Triclinic MgZnPb6S8 from first principles

This crystal was derived from MgPb3S4 (C2/m; itself made from PbS by substitution) by replacing 50% of the Mg by Zn in an ordered pattern.

VASP relaxed the cell in PBEsol, with PBE PAW potentials (Mg, S, Zn, Pb_d), a 450 eV cutoff, Gaussian smearing of 0.02 eV. That geometry also served for the hybrid HSE06 (VASP).

Computing times, on virtual CPUs of a shared Intel Xeon server
Method | k-points | One run
PBEsol (VASP) | 4×4×4 | 3.8 min on 8 CPUs
r2SCAN (VASP) | 4×4×4 | 6.8 min on 12 CPUs
SOGGA11-X (VASP) | 2×2×2 | 5 min on 16 CPUs
HSE06 (VASP) | 2×2×2 | 4.2 min on 16 CPUs
One run is the wall time to compute the 16-atom cell from scratch, at fixed geometry with those k-points, plus any analysis of its bands, orbitals and charges, which differs between methods.

A machine-learned potential finds that this structure, once disturbed, distorts and gains at least 13 meV per atom. Spin-orbit coupling is left out of the properties listed below, though the crystal holds Pb. The formation energy's elemental references include the S8 molecule.

{"space_group": "P-1 (No. 2)", "abc_angstrom": [6.975, 8.107, 8.145], "angles": [119.77, 90.97, 106.79], "sites": [["Zn", "1a", 0, 0, 0], ["Mg", "1c", 0, 0.5, 0], ["S", "2i", 0.217, 0.2123, 0.318], ["S", "2i", 0.2365, 0.7317, 0.344], ["S", "2i", 0.7769, 0.2496, 0.1061], ["S", "2i", 0.2278, 0.2587, 0.8968], ["Pb", "1g", 0, 0.5, 0.5], ["Pb", "1b", 0, 0, 0.5], ["Pb", "2i", 0.5022, 0.4955, 0.242], ["Pb", "2i", 0.4994, 0.003, 0.7575]]}

Method | Band gap (eV) | Formation energy (eV/atom) | Volume per atom (Å³)
PBEsol | 0.58 | −0.623 | 23.47
HSE06 | 1.18 | n/a | n/a

In PBEsol the gap is indirect; the valence edge is mainly S p and Pb s; the conduction edge is mainly Pb p and S s. SOGGA11-X typically makes a semiconductor's gap 1.6 eV too wide. The hybrid SOGGA11-X in the program VASP disagrees on the band gap, giving 2.67 eV.

At 0 K, the machine-learned potential PET-OMAD-S finds it unstable, with imaginary vibration at the zone centre (down to 60i cm⁻¹).